Crystal record: WPtMo2S8 (P-6m2)

This crystal was built from WTiMo2S8 (P-6m2; itself made from MoS2 by substitution) by replacing Ti by Hf, then replacing Hf by Pt.

How was it computed?
Structure relaxed by r2SCAN+D3(BJ) in our DFT code. Relaxed separately: the hybrid HSE06+D3(BJ) (our DFT code), rVV10 (our DFT code) and LDA (GPAW).

Computing times, on virtual CPUs of a shared Intel Xeon server
Method | k-points | One run
r2SCAN+D3(BJ) (our DFT code) | 12×12×2 | 2.9 min on 1 CPU
rVV10 (our DFT code) | 12×12×2 | 95 s on 1 CPU
LDA (GPAW) | 12×12×2 | not given
r2SCAN+D3(BJ)-ATM (our DFT code) | 12×12×2 | 2.2 min on 1 CPU
HISS (our DFT code) | 7×7×1 | 2.2 min on 2 CPUs
HSE06+D3(BJ) (our DFT code) | 11×11×2 | 2 min on 8 CPUs
One run is the wall time to compute the 12-atom cell from scratch, at fixed geometry with those k-points, plus any analysis of its bands, orbitals and charges, which differs between methods.

The formation energy's elemental references include the S8 molecule. HSE06+D3(BJ) (our DFT code): In tests on layered crystals, this functional made a layer's own lattice about 1% too small, and put the layers about 3% too close. HSE06+D3(BJ) tends to make a metal's bands too wide and its moments too large, so a GGA is often nearer to measurement. The density of states is a broadened average over interpolated bands, and can be 20% or more from the value at the Fermi level itself.

Where are the atoms?
The crystal is hexagonal (P-6m2). Its primitive cell in extended XYZ format, in Å:
12
Lattice="3.209 0 0 -1.6045 2.7791 0 0 0 24.5615" pbc="T T T"
S 1.604 0.926 4.579
S 0 1.853 1.54
S 1.604 0.926 7.663
S 0 1.853 23.022
S 1.604 0.926 16.899
S 0 1.853 13.828
S 1.604 0.926 19.982
S 0 1.853 10.734
Pt 1.604 0.926 0
Mo 0 1.853 6.121
Mo 0 1.853 18.44
W 1.604 0.926 12.281

What does the calculation predict?
Property | r2SCAN+D3(BJ) | HSE06+D3(BJ) | rVV10 | LDA
Formation energy (eV/atom) | −0.722 | −0.714 | −0.653 | n/a
Volume per atom (Å³) | 18.25 | 17.03 | 18.93 | 17.11
Bulk modulus (GPa) | n/a | n/a | 52 | n/a
Density of states within 0.4 eV of E_F (states/eV per atom) | 0.22 | 0.17 | 0.25 | 0.25
Shear modulus (GPa) | n/a | n/a | 28 | n/a
Highest phonon at Γ (cm⁻¹) | 465 | n/a | 433 | n/a

It has no band gap in r2SCAN+D3(BJ), and the states at the Fermi level are mainly S p and Pt d. It has none in HSE06+D3(BJ) either.

What is known of its stability?
At 0 K, r2SCAN+D3(BJ) finds no imaginary vibration at the zone centre.